Monoclinic Mn2TiSe4 from first principles

The starting structure is a calculated one, made by putting other elements into a structure from the Materials Project or the Crystallography Open Database and relaxing it with the learned potential PET-OMat.

The geometry is from r2SCAN (our DFT code, 500 eV cutoff) under symmetry constraints. Single-point runs followed with the hybrid HSE06 (our DFT code). Values from PBEsol (our DFT code) follow a separate relaxation.

Computing times, on virtual CPUs of a shared AMD EPYC server
Method | k-points | One run
r2SCAN (our DFT code) | 10×7×10 | 2 min on 8 CPUs
r2SCAN (VASP) | 10×7×10 | not given
PBEsol (our DFT code) | 10×7×10 | 95 s on 4 CPUs
r2SCAN+rVV10 (our DFT code) | 10×7×10 | 2 min on 4 CPUs
HISS (our DFT code) | 10×7×10 | 3.3 min on 16 CPUs
HSE06 (our DFT code) | 10×7×10 | 3.3 min on 16 CPUs
PBEsol+DMFT (w2dynamics) | 10×6×10 | not given
One run is the wall time to compute the 7-atom cell from scratch, at fixed geometry with those k-points, plus any analysis of its bands, orbitals and charges, which differs between methods. DMFT's k-points and times are for primitive cells, which can have fewer atoms, and one run covers its bands and all the iterations of its loop.

r2SCAN tends to overstate a metal's moments. The formation energy's elemental references include antiferromagnetic fcc Mn. HSE06 tends to make a metal's bands too wide and its moments too large, so a GGA is often nearer to measurement. The density of states is a broadened average over interpolated bands, and can be 20% or more from the value at the Fermi level itself. Bulk Mn2TiSe4 was computed with parallel spins. At its relaxed geometry under PBEsol, the lower of two antiparallel starts ends about 50 meV per magnetic atom higher, and no other order was tried. That test may not hold for r2SCAN, which finds much larger moments.

Formation energy (eV/atom): r2SCAN gives −1.038, PBEsol gives −0.710
Spin moment per atom (μB): r2SCAN gives 1.43, HSE06 gives 1.43, PBEsol gives 0.87
Volume per atom (Å³): r2SCAN gives 21.39, PBEsol gives 17.90
Density of states at E_F (states/eV per atom): r2SCAN gives 0.27, HSE06 gives 0.07, PBEsol gives 0.55

It has no band gap in r2SCAN, and the states at the Fermi level are mainly Ti d and Se p. It has none in HSE06 either. Dynamical mean-field theory (PBEsol+DMFT in w2dynamics; U = 6 eV and J = 0.76 eV on Mn d; U = 3.7 eV and J = 0.57 eV on Ti d; a static U of 3 eV on Se p) describes the paramagnet at 600 K. Such results depend on U and J, and a gap is typically 0.6 eV off. The paramagnet is an insulator, whose states are 33% Ti and Mn d just below the gap and 85% just above. It has a gap of about 0.3 eV and unscreened d moments of up to 4.7 μB.

At 0 K, PBEsol finds no imaginary vibration at the zone centre.

Monoclinic, Cm (No. 8), with a = 13.798 Å, b = 3.700 Å, c = 6.590 Å, β = 117.1°
Ti 2a (0.5153, 0, 0.574)
Mn 2a (0.9915, 0, 0.007), 2a (0.2507, 0, 0.291)
Se 2a (0.1355, 0, 0.828), 2a (0.3792, 0, 0.731), 2a (0.6174, 0, 0.313), 2a (0.8897, 0, 0.271)